Relaxed structures: Mn2Co3Au3

In Mn2Co3Au3, every Co atom was replaced by Ni, Rh or Ir. Each began in the structure of Mn2Co3Au3, and the atoms and the lattice relaxed within its symmetry.

Mn2Co3Au3 (P-4m2), spin-polarized, relaxed in PBEsol (VASP):
{"group": "P-4m2", "cell": {"a": 3.801, "c": 7.491}, "sites": [["Au", "1c", 0.5, 0.5, 0.5], ["Au", "2g", 0, 0.5, 0.2379], ["Co", "1b", 0.5, 0.5, 0], ["Co", "2g", 0, 0.5, 0.7735], ["Mn", "1a", 0, 0, 0], ["Mn", "1d", 0, 0, 0.5]]}

Mn2Ir3Au3 (P-4m2), held on the lattice of Mn2Co3Au3, spin-polarized, relaxed in PBEsol (VASP):
{"group": "P-4m2", "cell": {"a": 3.801, "c": 7.491}, "sites": [["Au", "1c", 0.5, 0.5, 0.5], ["Au", "2g", 0, 0.5, 0.2482], ["Ir", "1b", 0.5, 0.5, 0], ["Ir", "2g", 0, 0.5, 0.7591], ["Mn", "1a", 0, 0, 0], ["Mn", "1d", 0, 0, 0.5]]}
